Relaxed structures: WGeSi

In WGeSi, every Ge atom was replaced by C or Hf. Each began in the structure of WGeSi, and the atoms and the lattice relaxed within its symmetry.

WGeSi (I4mm), relaxed in revPBE (GPAW):
{"group": "I4mm", "cell": {"a": 3.298, "c": 8.115}, "sites": [["Ge", "2a", 0, 0, 0.3344], ["Si", "2a", 0, 0, 0.6619], ["W", "2a", 0, 0, 0.0037]]}

WGeSi (I4mm), relaxed in rSCAN (VASP):
{"group": "I4mm", "cell": {"a": 3.269, "c": 7.995}, "sites": [["Ge", "2a", 0, 0, 0.335], ["Si", "2a", 0, 0, 0.6617], ["W", "2a", 0, 0, 0.0033]]}

WGeSi (I4mm), relaxed in AM05 (SIESTA):
{"group": "I4mm", "cell": {"a": 3.254, "c": 8.035}, "sites": [["Ge", "2a", 0, 0, 0.3341], ["Si", "2a", 0, 0, 0.6625], ["W", "2a", 0, 0, 0.0034]]}

WCSi (I4mm), relaxed in r2SCAN (our DFT code):
{"group": "I4mm", "cell": {"a": 2.956, "c": 8.662}, "sites": [["C", "2a", 0, 0, 0.3992], ["Si", "2a", 0, 0, 0.6483], ["W", "2a", 0, 0, 0.9525]]}

WCSi (I4mm), relaxed in PBEsol (our DFT code):
{"group": "I4mm", "cell": {"a": 2.889, "c": 8.45}, "sites": [["C", "2a", 0, 0, 0.3754], ["Si", "2a", 0, 0, 0.6639], ["W", "2a", 0, 0, 0.9607]]}

WCSi (I4mm), relaxed in revPBE (GPAW):
{"group": "I4mm", "cell": {"a": 2.937, "c": 8.659}, "sites": [["C", "2a", 0, 0, 0.3838], ["Si", "2a", 0, 0, 0.6587], ["W", "2a", 0, 0, 0.9574]]}

WCSi (I4mm), relaxed in AM05 (SIESTA):
{"group": "I4mm", "cell": {"a": 2.879, "c": 8.435}, "sites": [["C", "2a", 0, 0, 0.3703], ["Si", "2a", 0, 0, 0.6673], ["W", "2a", 0, 0, 0.9624]]}

WHfSi (I4mm), relaxed in PBEsol (our DFT code):
{"group": "I4mm", "cell": {"a": 3.313, "c": 8.968}, "sites": [["Hf", "2a", 0, 0, 0.334], ["Si", "2a", 0, 0, 0.6485], ["W", "2a", 0, 0, 0.0175]]}

WHfSi (I4mm), relaxed in revPBE (GPAW):
{"group": "I4mm", "cell": {"a": 3.359, "c": 9.122}, "sites": [["Hf", "2a", 0, 0, 0.3336], ["Si", "2a", 0, 0, 0.6473], ["W", "2a", 0, 0, 0.0191]]}

WHfSi (I4mm), relaxed in rSCAN (VASP):
{"group": "I4mm", "cell": {"a": 3.333, "c": 8.996}, "sites": [["Hf", "2a", 0, 0, 0.3339], ["Si", "2a", 0, 0, 0.6475], ["W", "2a", 0, 0, 0.0185]]}

WHfSi (I4mm), relaxed in AM05 (SIESTA):
{"group": "I4mm", "cell": {"a": 3.311, "c": 8.959}, "sites": [["Hf", "2a", 0, 0, 0.3335], ["Si", "2a", 0, 0, 0.6492], ["W", "2a", 0, 0, 0.0172]]}
